Relaxed structures: In3GaP2Sb2

In In3GaP2Sb2, every Ga atom was replaced by B or Al. Each began in the structure of In3GaP2Sb2, and the atoms and the lattice relaxed within its symmetry.

In3GaP2Sb2 (Pm), relaxed in r2SCAN (VASP):
{"group": "Pm", "cell": {"a": 7.489, "b": 4.321, "c": 7.564, "beta": 109.35}, "sites": [["Ga", "1b", 0.9921, 0.5, 0.4796], ["In", "1a", 0.009, 0, 0.0253], ["In", "1a", 0.4944, 0, 0.4795], ["In", "1b", 0.5064, 0.5, 0.0239], ["P", "1a", 0.116, 0, 0.3841], ["P", "1b", 0.6406, 0.5, 0.3802], ["Sb", "1a", 0.6234, 0, 0.8702], ["Sb", "1b", 0.1181, 0.5, 0.8573]]}

In3BP2Sb2 (Pm), unstable to distortion according to a learned potential, relaxed in PBEsol (VASP):
{"group": "Pm", "cell": {"a": 6.498, "b": 3.163, "c": 9.04, "beta": 101.76}, "sites": [["B", "1b", 0.9385, 0.5, 0.4488], ["In", "1a", 0.0996, 0, 0.1026], ["In", "1a", 0.4466, 0, 0.5504], ["In", "1b", 0.4978, 0.5, 0.0757], ["P", "1a", 0.0693, 0, 0.3851], ["P", "1b", 0.6388, 0.5, 0.3776], ["Sb", "1a", 0.7354, 0, 0.8506], ["Sb", "1b", 0.074, 0.5, 0.7094]]}

In3AlP2Sb2 (Pm), relaxed in PBEsol (VASP):
{"group": "Pm", "cell": {"a": 7.444, "b": 4.292, "c": 7.531, "beta": 109.28}, "sites": [["Al", "1b", 0.9909, 0.5, 0.4751], ["In", "1a", 0.011, 0, 0.0258], ["In", "1a", 0.4947, 0, 0.4812], ["In", "1b", 0.505, 0.5, 0.0248], ["P", "1a", 0.116, 0, 0.3852], ["P", "1b", 0.6406, 0.5, 0.3813], ["Sb", "1a", 0.6246, 0, 0.8719], ["Sb", "1b", 0.1172, 0.5, 0.8547]]}
